Relaxed structures: Ba2Zn

In Ba2Zn, a fraction x of the Zn atoms was replaced by Cd. Every composition used one cell of 12 atoms with 4 of these sites, and the atoms and the lattice relaxed.

Ba2Zn (C2/m), relaxed in r2SCAN (our DFT code):
{"group": "C2/m", "cell": {"a": 5.85, "b": 5.851, "c": 8.173, "beta": 110.95}, "sites": [["Ba", "4i", 0.1248, 0.5, 0.2498], ["Zn", "2a", 0, 0, 0]]}

Ba2Zn (C2/m), relaxed in PBEsol (our DFT code):
{"group": "C2/m", "cell": {"a": 5.728, "b": 5.733, "c": 7.857, "beta": 111.35}, "sites": [["Ba", "4i", 0.1271, 0.5, 0.2542], ["Zn", "2a", 0, 0, 0]]}

Ba2Zn (C2/m), relaxed in SG4 (VASP):
{"group": "C2/m", "cell": {"a": 5.743, "b": 5.746, "c": 7.904, "beta": 111.26}, "sites": [["Ba", "4i", 0.1268, 0.5, 0.2539], ["Zn", "2a", 0, 0, 0]]}

Ba2Zn (C2/m), relaxed in r2SCAN+D3(BJ) (our DFT code):
{"group": "C2/m", "cell": {"a": 5.804, "b": 5.805, "c": 8.067, "beta": 111.05}, "sites": [["Ba", "4i", 0.1256, 0.5, 0.2514], ["Zn", "2a", 0, 0, 0]]}

Ba2Zn (C2/m), relaxed in HISS (our DFT code):
{"group": "C2/m", "cell": {"a": 5.922, "b": 5.922, "c": 8.22, "beta": 111.09}, "sites": [["Ba", "4i", 0.1271, 0.5, 0.2542], ["Zn", "2a", 0, 0, 0]]}

Ba2Zn (C2/m), relaxed in HSE06 (our DFT code):
{"group": "C2/m", "cell": {"a": 5.914, "b": 5.915, "c": 8.204, "beta": 111.1}, "sites": [["Ba", "4i", 0.1272, 0.5, 0.2544], ["Zn", "2a", 0, 0, 0]]}

Ba8Zn3Cd (C2/m), relaxed in PBEsol (our DFT code):
{"group": "C2/m", "cell": {"a": 11.568, "b": 11.578, "c": 7.886, "beta": 111.47}, "sites": [["Ba", "4i", 0.1825, 0.5, 0.7453], ["Ba", "4i", 0.1891, 0, 0.7408], ["Ba", "8j", 0.064, 0.2538, 0.2564], ["Cd", "2a", 0, 0, 0], ["Zn", "2b", 0, 0.5, 0], ["Zn", "4e", 0.25, 0.25, 0]]}

Ba8Zn3Cd (C2/m), relaxed in HISS (our DFT code):
{"group": "C2/m", "cell": {"a": 11.95, "b": 11.95, "c": 8.253, "beta": 111.23}, "sites": [["Ba", "4i", 0.1832, 0.5, 0.7452], ["Ba", "4i", 0.1884, 0, 0.7416], ["Ba", "8j", 0.0641, 0.2531, 0.2561], ["Cd", "2a", 0, 0, 0], ["Zn", "2b", 0, 0.5, 0], ["Zn", "4e", 0.25, 0.25, 0]]}

Ba4ZnCd (P2/m), relaxed in r2SCAN (our DFT code):
{"group": "P2/m", "cell": {"a": 5.956, "b": 5.958, "c": 8.248, "beta": 111.16}, "sites": [["Ba", "2m", 0.3724, 0, 0.7448], ["Ba", "2n", 0.1272, 0.5, 0.2543], ["Cd", "1a", 0, 0, 0], ["Zn", "1e", 0.5, 0.5, 0]]}

Ba4ZnCd (P2/m), relaxed in PBEsol (our DFT code):
{"group": "P2/m", "cell": {"a": 5.837, "b": 5.843, "c": 7.931, "beta": 111.57}, "sites": [["Ba", "2m", 0.3703, 0, 0.7402], ["Ba", "2n", 0.1292, 0.5, 0.2587], ["Cd", "1a", 0, 0, 0], ["Zn", "1e", 0.5, 0.5, 0]]}

Ba4ZnCd (started in P2/m), relaxed in SG4 (VASP):
{"group": "Cmmm", "cell": {"a": 5.854, "b": 14.857, "c": 5.859}, "sites": [["Ba", "4i", 0, 0.3702, 0], ["Ba", "4j", 0, 0.1292, 0.5], ["Cd", "2a", 0, 0, 0], ["Zn", "2c", 0, 0.5, 0.5]]}

Ba4ZnCd (P2/m), relaxed in r2SCAN+D3(BJ) (our DFT code):
{"group": "P2/m", "cell": {"a": 5.911, "b": 5.913, "c": 8.144, "beta": 111.26}, "sites": [["Ba", "2m", 0.3715, 0, 0.7431], ["Ba", "2n", 0.128, 0.5, 0.2558], ["Cd", "1a", 0, 0, 0], ["Zn", "1e", 0.5, 0.5, 0]]}

Ba4ZnCd (P2/m), relaxed in HISS (our DFT code):
{"group": "P2/m", "cell": {"a": 6.024, "b": 6.025, "c": 8.293, "beta": 111.3}, "sites": [["Ba", "2m", 0.3706, 0, 0.7408], ["Ba", "2n", 0.129, 0.5, 0.2582], ["Cd", "1a", 0, 0, 0], ["Zn", "1e", 0.5, 0.5, 0]]}

Ba4ZnCd (P2/m), relaxed in HSE06 (our DFT code):
{"group": "P2/m", "cell": {"a": 6.016, "b": 6.017, "c": 8.272, "beta": 111.32}, "sites": [["Ba", "2m", 0.3702, 0, 0.7406], ["Ba", "2n", 0.1293, 0.5, 0.2585], ["Cd", "1a", 0, 0, 0], ["Zn", "1e", 0.5, 0.5, 0]]}

Ba4ZnCd (P2/m), relaxed in WC (SIESTA) (doubtful: it relaxed to a cell whose proportions differ from the given one's by over 8%):
{"group": "P2/m", "cell": {"a": 5.792, "b": 5.806, "c": 7.352, "beta": 113.19}, "sites": [["Ba", "2m", 0.3641, 0, 0.728], ["Ba", "2n", 0.1346, 0.5, 0.2695], ["Cd", "1a", 0, 0, 0], ["Zn", "1e", 0.5, 0.5, 0]]}

Ba8ZnCd3 (C2/m), relaxed in PBEsol (our DFT code):
{"group": "C2/m", "cell": {"a": 11.767, "b": 11.777, "c": 7.957, "beta": 111.68}, "sites": [["Ba", "4i", 0.1816, 0.5, 0.7411], ["Ba", "4i", 0.1879, 0, 0.7368], ["Ba", "8j", 0.0653, 0.2536, 0.2615], ["Cd", "2a", 0, 0, 0], ["Cd", "4e", 0.25, 0.25, 0], ["Zn", "2b", 0, 0.5, 0]]}

Ba8ZnCd3 (C2/m), relaxed in HISS (our DFT code):
{"group": "C2/m", "cell": {"a": 12.135, "b": 12.134, "c": 8.32, "beta": 111.35}, "sites": [["Ba", "4i", 0.1824, 0.5, 0.7414], ["Ba", "4i", 0.1875, 0, 0.738], ["Ba", "8j", 0.0651, 0.253, 0.2607], ["Cd", "2a", 0, 0, 0], ["Cd", "4e", 0.25, 0.25, 0], ["Zn", "2b", 0, 0.5, 0]]}

Ba2Cd (C2/m), relaxed in r2SCAN (our DFT code):
{"group": "C2/m", "cell": {"a": 6.046, "b": 6.046, "c": 8.313, "beta": 111.32}, "sites": [["Ba", "4i", 0.1294, 0.5, 0.259], ["Cd", "2a", 0, 0, 0]]}

Ba2Cd (started in C2/m), relaxed in PBEsol (our DFT code):
{"group": "Fmmm", "cell": {"a": 5.927, "b": 5.931, "c": 14.855}, "sites": [["Ba", "8i", 0, 0, 0.3682], ["Cd", "4a", 0, 0, 0]]}

Ba2Cd (C2/m), relaxed in HISS (our DFT code):
{"group": "C2/m", "cell": {"a": 6.107, "b": 6.107, "c": 8.359, "beta": 111.38}, "sites": [["Ba", "4i", 0.1311, 0.5, 0.2625], ["Cd", "2a", 0, 0, 0]]}

Ba2Cd (C2/m), relaxed in HSE06 (our DFT code):
{"group": "C2/m", "cell": {"a": 6.101, "b": 6.101, "c": 8.335, "beta": 111.44}, "sites": [["Ba", "4i", 0.1313, 0.5, 0.2628], ["Cd", "2a", 0, 0, 0]]}
